HfZr2MoN4 (Pmm2)

HfZr2MoN4 was derived from HfZr2TiN4 (Pmm2; itself made from HfN by substitution) by replacing Ti by Mo.

VASP relaxed the cell in PBEsol, with PBE PAW potentials (N, Zr_sv, Mo_sv, Hf_pv), a 520 eV cutoff, Gaussian smearing of 0.1 eV. A copy was also relaxed with the machine-learned potential SevenNet-l3i5 and LDA (Quantum ESPRESSO).

Computing times, on virtual CPUs of a shared Intel Xeon server
Method | k-points | One run
PBEsol (VASP) | 11×8×6 | not given
LDA (Quantum ESPRESSO) | 11×8×6 | 1.7 min on 6 CPUs
rSCAN (VASP) | 11×8×6 | not given
HSE06 (VASP) | 6×5×3 | not given
SevenNet-l3i5 | n/a | under 1 s on 1 CPU
One run is the wall time to compute the 8-atom cell from scratch, at fixed geometry with those k-points, plus any analysis of its bands, orbitals and charges, which differs between methods.

A machine-learned potential finds that this structure, once disturbed, distorts and gains at least 7 meV per atom. The density of states is a broadened average over interpolated bands, and can be 20% or more from the value at the Fermi level itself.

The crystal is orthorhombic (Pmm2). Its primitive cell in extended XYZ format, in Å:
8
Lattice="3.1549 0 0 0 -4.4934 0 0 0 -6.3241" pbc="T T T"
N 0 -2.247 -3.238
N 0 -2.247 -6.304
N 1.577 0 -4.722
N 1.577 0 -1.58
Mo 0 0 -3.08
Zr 0 0 -0.011
Zr 1.577 -2.247 -1.646
Hf 1.577 -2.247 -4.715

Property | Method and value
Formation energy (eV/atom) | PBEsol gives −1.566, SevenNet-l3i5 gives −1.342, LDA gives −1.782
Volume per atom (Å³) | PBEsol gives 11.21, SevenNet-l3i5 gives 11.70, LDA gives 10.99
Bulk modulus (GPa) | SevenNet-l3i5 gives 266
Density of states at E_F (states/eV per atom) | PBEsol gives 0.38, LDA gives 0.38

It has no band gap in PBEsol, and the states at the Fermi level are mainly Mo d and Zr d.

At 0 K, SevenNet-l3i5 finds it unstable, with imaginary vibration in a supercell of 32 atoms (down to 96i cm⁻¹).